Relaxed structures: Ca2N

Films of Ca2N with (11-20) faces were cut to different thicknesses. Each has the bulk's composition, and bare surfaces. The in-plane lattice was held at the bulk's, and all atoms relaxed.

The (11-20) surface of Ca2N (R-3m), 3.6 Å film, relaxed in PBE (VASP):
6
Lattice="6.7495 0 0 -1.9297 5.9455 0 0 0 14.8045" pbc="T T F"
Ca 0.699 1.851 6.459
Ca 4.121 4.094 6.459
N 0 0 7.425
N -0.965 2.973 7.38
Ca 5.086 1.121 8.346
Ca -0.266 4.824 8.346

The (11-20) surface of Ca2N (R-3m), 5.4 Å film, relaxed in PBE (VASP):
9
Lattice="6.7495 0 0 -1.9297 5.9455 0 0 0 16.6089" pbc="T T F"
Ca 0.734 1.601 6.543
Ca 4.086 4.344 6.543
N -0.965 2.973 6.74
N 0 0 8.304
Ca 4.849 1.536 8.304
Ca -0.029 4.409 8.304
N -0.965 2.973 9.869
Ca 0.734 1.601 10.066
Ca 4.086 4.344 10.066

The (11-20) surface of Ca2N (R-3m), 7.2 Å film, relaxed in PBE (VASP):
12
Lattice="6.7495 0 0 -1.9297 5.9455 0 0 0 18.4134" pbc="T T F"
Ca 0.709 1.621 6.494
Ca 4.111 4.325 6.494
N -0.965 2.973 6.917
N 0 0 8.059
Ca 4.893 1.512 8.38
Ca -0.073 4.434 8.38
Ca 0.891 1.461 10.033
Ca 3.928 4.485 10.033
N -0.965 2.973 10.354
N 0 0 11.497
Ca 5.076 1.352 11.919
Ca -0.256 4.593 11.919

The (11-20) surface of Ca2N (R-3m), 9.0 Å film, relaxed in PBE (VASP):
15
Lattice="6.7495 0 0 -1.9297 5.9455 0 0 0 20.2178" pbc="T T F"
Ca 0.741 1.6 6.537
Ca 4.079 4.346 6.537
N -0.965 2.973 6.779
N 0 0 8.2
Ca 4.872 1.562 8.315
Ca -0.052 4.383 8.315
Ca 0.838 1.416 10.109
N -0.965 2.973 10.109
Ca 3.982 4.529 10.109
Ca 4.872 1.562 11.902
Ca -0.052 4.383 11.902
N 0 0 12.018
N -0.965 2.973 13.439
Ca 0.741 1.6 13.681
Ca 4.079 4.346 13.681

The (11-20) surface of Ca2N (R-3m), 9.0 Å film, relaxed in r2SCAN (VASP):
15
Lattice="6.7726 0.0123 0 -1.9255 5.9327 0 0 0 20.2178" pbc="T T F"
Ca 0.753 1.597 6.557
Ca 4.094 4.348 6.557
N -0.963 2.966 6.78
N 0 0 8.212
Ca 4.904 1.567 8.323
Ca -0.056 4.378 8.323
Ca 0.843 1.412 10.109
N -0.963 2.966 10.109
Ca 4.004 4.533 10.109
Ca 4.904 1.567 11.895
Ca -0.056 4.378 11.895
N 0 0 12.006
N -0.963 2.966 13.438
Ca 0.753 1.597 13.661
Ca 4.094 4.348 13.661
